Relaxed structures: CaZn2Al2

Films of CaZn2Al2 with (100) faces were cut to different thicknesses. Each has the bulk's composition, and bare surfaces. The in-plane lattice was held at the bulk's, and all atoms relaxed.

CaZn2Al2 (I4/mmm), relaxed in r2SCAN+D4:
{"group": "I4/mmm", "cell": {"a": 4.094, "c": 11.211}, "sites": [["Al", "4d", 0, 0.5, 0.25], ["Ca", "2a", 0, 0, 0], ["Zn", "4e", 0, 0, 0.3909]]}

The (100) surface of CaZn2Al2 (I4/mmm), 4.1 Å film, relaxed in r2SCAN:
10
Lattice="11.2476 0 0 0 4.1088 0 0 0 15.042" pbc="T T F"
Zn 1.219 2.054 6.4
Zn 10.029 2.054 6.4
Al 2.787 0 6.676
Al 8.461 0 6.676
Ca 5.624 2.054 6.788
Ca 0 0 8.254
Al 2.837 2.054 8.366
Al 8.41 2.054 8.366
Zn 4.405 0 8.642
Zn 6.843 0 8.642

The (100) surface of CaZn2Al2 (I4/mmm), 4.1 Å film, relaxed in PBEsol:
10
Lattice="11.2054 0 0 0 4.0839 0 0 0 15.042" pbc="T T F"
Zn 1.216 2.042 6.391
Zn 9.989 2.042 6.391
Al 2.795 0 6.653
Al 8.41 0 6.653
Ca 5.603 2.042 6.801
Ca 0 0 8.241
Al 2.807 2.042 8.388
Al 8.398 2.042 8.388
Zn 4.386 0 8.651
Zn 6.819 0 8.651

The (100) surface of CaZn2Al2 (I4/mmm), 6.1 Å film, relaxed in r2SCAN:
15
Lattice="11.2476 0 0 0 4.1088 0 0 0 17.0839" pbc="T T F"
Zn 1.223 2.054 6.444
Zn 10.025 2.054 6.444
Al 2.797 0 6.593
Al 8.451 0 6.593
Ca 5.624 2.054 6.574
Ca 0 0 8.542
Zn 4.422 0 8.542
Zn 6.826 0 8.542
Al 2.835 2.054 8.542
Al 8.412 2.054 8.542
Al 2.797 0 10.491
Al 8.451 0 10.491
Ca 5.624 2.054 10.509
Zn 1.223 2.054 10.64
Zn 10.025 2.054 10.64

The (100) surface of CaZn2Al2 (I4/mmm), 6.1 Å film, relaxed in PBEsol:
15
Lattice="11.2054 0 0 0 4.0839 0 0 0 17.0839" pbc="T T F"
Zn 1.217 2.042 6.451
Zn 9.988 2.042 6.451
Al 2.803 0 6.567
Al 8.403 0 6.567
Ca 5.603 2.042 6.584
Ca 0 0 8.542
Zn 4.401 0 8.542
Zn 6.804 0 8.542
Al 2.822 2.042 8.542
Al 8.384 2.042 8.542
Al 2.803 0 10.517
Al 8.403 0 10.517
Ca 5.603 2.042 10.5
Zn 1.217 2.042 10.633
Zn 9.988 2.042 10.633

The (100) surface of CaZn2Al2 (I4/mmm), 8.2 Å film, relaxed in r2SCAN:
20
Lattice="11.2476 0 0 0 4.1088 0 0 0 19.1259" pbc="T T F"
Zn 1.255 2.054 6.384
Zn 9.993 2.054 6.384
Al 2.832 0 6.551
Al 8.416 0 6.551
Ca 5.624 2.054 6.594
Ca 0 0 8.434
Al 2.82 2.054 8.522
Al 8.428 2.054 8.522
Zn 4.404 0 8.561
Zn 6.843 0 8.561
Al 2.804 0 10.604
Al 8.444 0 10.604
Zn 1.219 2.054 10.565
Zn 10.028 2.054 10.565
Ca 5.624 2.054 10.692
Ca 0 0 12.532
Al 2.792 2.054 12.575
Al 8.456 2.054 12.575
Zn 4.369 0 12.741
Zn 6.878 0 12.741

The (100) surface of CaZn2Al2 (I4/mmm), 8.2 Å film, relaxed in PBEsol:
20
Lattice="11.2054 0 0 0 4.0839 0 0 0 19.1259" pbc="T T F"
Zn 1.245 2.042 6.399
Zn 9.96 2.042 6.399
Al 2.828 0 6.55
Al 8.378 0 6.55
Ca 5.603 2.042 6.622
Ca 0 0 8.44
Al 2.809 2.042 8.528
Al 8.396 2.042 8.528
Zn 4.392 0 8.568
Zn 6.813 0 8.568
Al 2.794 0 10.598
Al 8.412 0 10.598
Zn 1.21 2.042 10.558
Zn 9.995 2.042 10.558
Ca 5.603 2.042 10.686
Ca 0 0 12.504
Al 2.775 2.042 12.576
Al 8.431 2.042 12.576
Zn 4.357 0 12.727
Zn 6.848 0 12.727
